Relaxed structures: Pd5AgP

In Pd5AgP, every Pd atom was replaced by Ni, Cu, Rh or Au. Each began in the structure of Pd5AgP, and the atoms and the lattice relaxed within its symmetry.

Pd5AgP (P4/mmm), relaxed in r2SCAN (VASP):
{"group": "P4/mmm", "cell": {"a": 3.937, "c": 6.919}, "sites": [["Ag", "1c", 0.5, 0.5, 0], ["P", "1b", 0, 0, 0.5], ["Pd", "1a", 0, 0, 0], ["Pd", "4i", 0, 0.5, 0.2994]]}

Pd5AgP (P4/mmm), relaxed in PBEsol (GPAW):
{"group": "P4/mmm", "cell": {"a": 3.912, "c": 6.842}, "sites": [["Ag", "1c", 0.5, 0.5, 0], ["P", "1b", 0, 0, 0.5], ["Pd", "1a", 0, 0, 0], ["Pd", "4i", 0, 0.5, 0.2976]]}

Pd5AgP (P4/mmm), relaxed in LDA (VASP):
{"group": "P4/mmm", "cell": {"a": 3.878, "c": 6.775}, "sites": [["Ag", "1c", 0.5, 0.5, 0], ["P", "1b", 0, 0, 0.5], ["Pd", "1a", 0, 0, 0], ["Pd", "4i", 0, 0.5, 0.2969]]}

Ni5AgP (P4/mmm), relaxed in r2SCAN (VASP):
{"group": "P4/mmm", "cell": {"a": 3.617, "c": 6.354}, "sites": [["Ag", "1c", 0.5, 0.5, 0], ["Ni", "1a", 0, 0, 0], ["Ni", "4i", 0, 0.5, 0.2988], ["P", "1b", 0, 0, 0.5]]}

Ni5AgP (P4/mmm), relaxed in PBEsol (GPAW):
{"group": "P4/mmm", "cell": {"a": 3.61, "c": 6.312}, "sites": [["Ag", "1c", 0.5, 0.5, 0], ["Ni", "1a", 0, 0, 0], ["Ni", "4i", 0, 0.5, 0.2972], ["P", "1b", 0, 0, 0.5]]}

Cu5AgP (P4/mmm), relaxed in PBEsol (GPAW):
{"group": "P4/mmm", "cell": {"a": 3.855, "c": 6.155}, "sites": [["Ag", "1c", 0.5, 0.5, 0], ["Cu", "1a", 0, 0, 0], ["Cu", "4i", 0, 0.5, 0.2907], ["P", "1b", 0, 0, 0.5]]}

Rh5AgP (P4/mmm), relaxed in PBEsol (GPAW):
{"group": "P4/mmm", "cell": {"a": 3.881, "c": 6.623}, "sites": [["Ag", "1c", 0.5, 0.5, 0], ["P", "1b", 0, 0, 0.5], ["Rh", "1a", 0, 0, 0], ["Rh", "4i", 0, 0.5, 0.2966]]}

Au5AgP (P4/mmm), relaxed in PBEsol (GPAW) (doubtful: two programs disagree under PBEsol):
{"group": "P4/mmm", "cell": {"a": 4.213, "c": 6.912}, "sites": [["Ag", "1c", 0.5, 0.5, 0], ["Au", "1a", 0, 0, 0], ["Au", "4i", 0, 0.5, 0.2856], ["P", "1b", 0, 0, 0.5]]}

Au5AgP (P4/mmm), relaxed in LDA (VASP):
{"group": "P4/mmm", "cell": {"a": 4.147, "c": 6.887}, "sites": [["Ag", "1c", 0.5, 0.5, 0], ["Au", "1a", 0, 0, 0], ["Au", "4i", 0, 0.5, 0.2847], ["P", "1b", 0, 0, 0.5]]}

Rh5AgP (P4/mmm), held on the lattice of Pd5AgP, relaxed in r2SCAN (VASP):
{"group": "P4/mmm", "cell": {"a": 3.937, "c": 6.919}, "sites": [["Ag", "1c", 0.5, 0.5, 0], ["P", "1b", 0, 0, 0.5], ["Rh", "1a", 0, 0, 0], ["Rh", "4i", 0, 0.5, 0.301]]}

Rh5AgP (P4/mmm), held on the lattice of Pd5AgP, relaxed in PBEsol (GPAW):
{"group": "P4/mmm", "cell": {"a": 3.912, "c": 6.842}, "sites": [["Ag", "1c", 0.5, 0.5, 0], ["P", "1b", 0, 0, 0.5], ["Rh", "1a", 0, 0, 0], ["Rh", "4i", 0, 0.5, 0.2986]]}
